Relaxed structures: Ta2Co

In Ta2Co, one Co atom in 8 was replaced by Si or Pb. All runs used one cell of 24 atoms, in which the atoms and the lattice relaxed.

Ta2Co (I4/mcm), relaxed in HISS:
{"group": "I4/mcm", "cell": {"a": 6.017, "c": 5.021}, "sites": [["Co", "4a", 0, 0, 0.25], ["Ta", "8h", 0.1628, 0.3372, 0]]}

Si substituting for Co in Ta2Co (I4/mcm), 1 in 8, relaxed in r2SCAN:
{"group": "I422", "cell": {"a": 8.633, "c": 9.934}, "sites": [["Co", "2a", 0, 0, 0], ["Co", "4c", 0, 0.5, 0], ["Co", "4d", 0, 0.5, 0.25], ["Co", "4e", 0, 0, 0.2468], ["Si", "2b", 0, 0, 0.5], ["Ta", "16k", 0.0885, 0.254, 0.374], ["Ta", "16k", 0.0891, 0.25, 0.875]]}

Si substituting for Co in Ta2Co (I4/mcm), 1 in 8, relaxed in PBEsol:
{"group": "I422", "cell": {"a": 8.605, "c": 9.842}, "sites": [["Co", "2a", 0, 0, 0], ["Co", "4c", 0, 0.5, 0], ["Co", "4d", 0, 0.5, 0.25], ["Co", "4e", 0, 0, 0.2468], ["Si", "2b", 0, 0, 0.5], ["Ta", "16k", 0.0888, 0.2534, 0.3737], ["Ta", "16k", 0.0896, 0.2504, 0.8753]]}

Si substituting for Co in Ta2Co (I4/mcm), 1 in 8, relaxed in r2SCAN+rVV10:
{"group": "I422", "cell": {"a": 8.611, "c": 9.903}, "sites": [["Co", "2a", 0, 0, 0], ["Co", "4c", 0, 0.5, 0], ["Co", "4d", 0, 0.5, 0.25], ["Co", "4e", 0, 0, 0.2469], ["Si", "2b", 0, 0, 0.5], ["Ta", "16k", 0.0886, 0.2539, 0.374], ["Ta", "16k", 0.0891, 0.25, 0.875]]}

Si substituting for Co in Ta2Co (I4/mcm), 1 in 8, relaxed in HSE06:
{"group": "I422", "cell": {"a": 8.591, "c": 10.003}, "sites": [["Co", "2a", 0, 0, 0], ["Co", "4c", 0, 0.5, 0], ["Co", "4d", 0, 0.5, 0.25], ["Co", "4e", 0, 0, 0.2459], ["Si", "2b", 0, 0, 0.5], ["Ta", "16k", 0.0881, 0.2558, 0.375], ["Ta", "16k", 0.0881, 0.2484, 0.8739]]}

Pb substituting for Co in Ta2Co (I4/mcm), 1 in 8, relaxed in r2SCAN:
{"group": "I422", "cell": {"a": 8.777, "c": 9.963}, "sites": [["Co", "2a", 0, 0, 0], ["Co", "4c", 0, 0.5, 0], ["Co", "4d", 0, 0.5, 0.25], ["Co", "4e", 0, 0, 0.2426], ["Pb", "2b", 0, 0, 0.5], ["Ta", "16k", 0.0899, 0.2453, 0.8742], ["Ta", "16k", 0.0908, 0.2691, 0.3702]]}

Pb substituting for Co in Ta2Co (I4/mcm), 1 in 8, relaxed in PBEsol:
{"group": "I422", "cell": {"a": 8.74, "c": 9.88}, "sites": [["Co", "2a", 0, 0, 0], ["Co", "4c", 0, 0.5, 0], ["Co", "4d", 0, 0.5, 0.25], ["Co", "4e", 0, 0, 0.2418], ["Pb", "2b", 0, 0, 0.5], ["Ta", "16k", 0.0903, 0.2465, 0.8746], ["Ta", "16k", 0.0913, 0.2676, 0.3696]]}

Pb substituting for Co in Ta2Co (I4/mcm), 1 in 8, relaxed in r2SCAN+rVV10:
{"group": "I422", "cell": {"a": 8.752, "c": 9.932}, "sites": [["Co", "2a", 0, 0, 0], ["Co", "4c", 0, 0.5, 0], ["Co", "4d", 0, 0.5, 0.25], ["Co", "4e", 0, 0, 0.2426], ["Pb", "2b", 0, 0, 0.5], ["Ta", "16k", 0.09, 0.2456, 0.8743], ["Ta", "16k", 0.091, 0.2686, 0.3702]]}

Pb substituting for Co in Ta2Co (I4/mcm), 1 in 8, relaxed in HSE06:
{"group": "I422", "cell": {"a": 8.766, "c": 9.98}, "sites": [["Co", "2a", 0, 0, 0], ["Co", "4c", 0, 0.5, 0], ["Co", "4d", 0, 0.5, 0.25], ["Co", "4e", 0, 0, 0.246], ["Pb", "2b", 0, 0, 0.5], ["Ta", "16k", 0.0885, 0.2427, 0.8729], ["Ta", "16k", 0.0913, 0.2722, 0.3721]]}

Pb substituting for Co in Ta2Co (I4/mcm), 1 in 8, relaxed in HISS:
{"group": "I422", "cell": {"a": 8.733, "c": 9.997}, "sites": [["Co", "2a", 0, 0, 0], ["Co", "4c", 0, 0.5, 0], ["Co", "4d", 0, 0.5, 0.25], ["Co", "4e", 0, 0, 0.2475], ["Pb", "2b", 0, 0, 0.5], ["Ta", "16k", 0.0877, 0.242, 0.8727], ["Ta", "16k", 0.0909, 0.2729, 0.3724]]}
